Relaxed structures: Hf12TiAl3

In Hf12TiAl3, one Al atom in 6 (site 1 of 2) was replaced by Cd or In. All runs used one cell of 32 atoms, in which the atoms and the lattice relaxed.

Hf12TiAl3 (P4/mmm), relaxed in r2SCAN (our DFT code):
{"group": "P4/mmm", "cell": {"a": 4.342, "c": 17.376}, "sites": [["Al", "1d", 0.5, 0.5, 0.5], ["Al", "2h", 0.5, 0.5, 0.2515], ["Hf", "1a", 0, 0, 0], ["Hf", "1b", 0, 0, 0.5], ["Hf", "2g", 0, 0, 0.2534], ["Hf", "4i", 0, 0.5, 0.1266], ["Hf", "4i", 0, 0.5, 0.3763], ["Ti", "1c", 0.5, 0.5, 0]]}

Hf12TiAl3 (P4/mmm), relaxed in PBEsol (our DFT code):
{"group": "P4/mmm", "cell": {"a": 4.299, "c": 17.233}, "sites": [["Al", "1d", 0.5, 0.5, 0.5], ["Al", "2h", 0.5, 0.5, 0.2512], ["Hf", "1a", 0, 0, 0], ["Hf", "1b", 0, 0, 0.5], ["Hf", "2g", 0, 0, 0.2529], ["Hf", "4i", 0, 0.5, 0.1261], ["Hf", "4i", 0, 0.5, 0.3762], ["Ti", "1c", 0.5, 0.5, 0]]}

Hf12TiAl3 (P4/mmm), relaxed in BEEF-vdW (VASP):
{"group": "P4/mmm", "cell": {"a": 4.354, "c": 17.441}, "sites": [["Al", "1d", 0.5, 0.5, 0.5], ["Al", "2h", 0.5, 0.5, 0.2513], ["Hf", "1a", 0, 0, 0], ["Hf", "1b", 0, 0, 0.5], ["Hf", "2g", 0, 0, 0.253], ["Hf", "4i", 0, 0.5, 0.1263], ["Hf", "4i", 0, 0.5, 0.3762], ["Ti", "1c", 0.5, 0.5, 0]]}

Cd substituting for Al (site 1 of 2) in Hf12TiAl3 (P4/mmm), 1 in 6, relaxed in r2SCAN (our DFT code):
{"group": "I4/mmm", "cell": {"a": 6.156, "c": 34.799}, "sites": [["Al", "2a", 0, 0, 0], ["Al", "4e", 0, 0, 0.1248], ["Al", "4e", 0, 0, 0.376], ["Cd", "2b", 0, 0, 0.5], ["Hf", "4c", 0, 0.5, 0], ["Hf", "4d", 0, 0.5, 0.25], ["Hf", "8g", 0, 0.5, 0.1237], ["Hf", "16m", 0.2467, 0.2467, 0.0628], ["Hf", "16m", 0.2488, 0.2488, 0.313], ["Ti", "4e", 0, 0, 0.25]]}

Cd substituting for Al (site 1 of 2) in Hf12TiAl3 (P4/mmm), 1 in 6, relaxed in PBEsol (our DFT code):
{"group": "I4/mmm", "cell": {"a": 6.094, "c": 34.489}, "sites": [["Al", "2a", 0, 0, 0], ["Al", "4e", 0, 0, 0.1249], ["Al", "4e", 0, 0, 0.3758], ["Cd", "2b", 0, 0, 0.5], ["Hf", "4c", 0, 0.5, 0], ["Hf", "4d", 0, 0.5, 0.25], ["Hf", "8g", 0, 0.5, 0.124], ["Hf", "16m", 0.2471, 0.2471, 0.0628], ["Hf", "16m", 0.249, 0.249, 0.3128], ["Ti", "4e", 0, 0, 0.2499]]}

Cd substituting for Al (site 1 of 2) in Hf12TiAl3 (P4/mmm), 1 in 6, relaxed in BEEF-vdW (VASP):
{"group": "I4/mmm", "cell": {"a": 6.176, "c": 34.925}, "sites": [["Al", "2a", 0, 0, 0], ["Al", "4e", 0, 0, 0.125], ["Al", "4e", 0, 0, 0.3758], ["Cd", "2b", 0, 0, 0.5], ["Hf", "4c", 0, 0.5, 0], ["Hf", "4d", 0, 0.5, 0.25], ["Hf", "8g", 0, 0.5, 0.1241], ["Hf", "16m", 0.2465, 0.2465, 0.063], ["Hf", "16m", 0.2489, 0.2489, 0.3128], ["Ti", "4e", 0, 0, 0.25]]}

In substituting for Al (site 1 of 2) in Hf12TiAl3 (P4/mmm), 1 in 6, relaxed in r2SCAN (our DFT code):
{"group": "I4/mmm", "cell": {"a": 6.161, "c": 34.807}, "sites": [["Al", "2a", 0, 0, 0], ["Al", "4e", 0, 0, 0.1251], ["Al", "4e", 0, 0, 0.3755], ["Hf", "4c", 0, 0.5, 0], ["Hf", "4d", 0, 0.5, 0.25], ["Hf", "8g", 0, 0.5, 0.1239], ["Hf", "16m", 0.247, 0.247, 0.0629], ["Hf", "16m", 0.2488, 0.2488, 0.313], ["In", "2b", 0, 0, 0.5], ["Ti", "4e", 0, 0, 0.2501]]}

In substituting for Al (site 1 of 2) in Hf12TiAl3 (P4/mmm), 1 in 6, relaxed in PBEsol (our DFT code):
{"group": "I4/mmm", "cell": {"a": 6.099, "c": 34.506}, "sites": [["Al", "2a", 0, 0, 0], ["Al", "4e", 0, 0, 0.1252], ["Al", "4e", 0, 0, 0.3754], ["Hf", "4c", 0, 0.5, 0], ["Hf", "4d", 0, 0.5, 0.25], ["Hf", "8g", 0, 0.5, 0.1241], ["Hf", "16m", 0.2473, 0.2473, 0.063], ["Hf", "16m", 0.2489, 0.2489, 0.3128], ["In", "2b", 0, 0, 0.5], ["Ti", "4e", 0, 0, 0.25]]}

In substituting for Al (site 1 of 2) in Hf12TiAl3 (P4/mmm), 1 in 6, relaxed in BEEF-vdW (VASP):
{"group": "I4/mmm", "cell": {"a": 6.18, "c": 34.935}, "sites": [["Al", "2a", 0, 0, 0], ["Al", "4e", 0, 0, 0.1253], ["Al", "4e", 0, 0, 0.3754], ["Hf", "4c", 0, 0.5, 0], ["Hf", "4d", 0, 0.5, 0.25], ["Hf", "8g", 0, 0.5, 0.1241], ["Hf", "16m", 0.2469, 0.2469, 0.0631], ["Hf", "16m", 0.2489, 0.2489, 0.3128], ["In", "2b", 0, 0, 0.5], ["Ti", "4e", 0, 0, 0.2501]]}
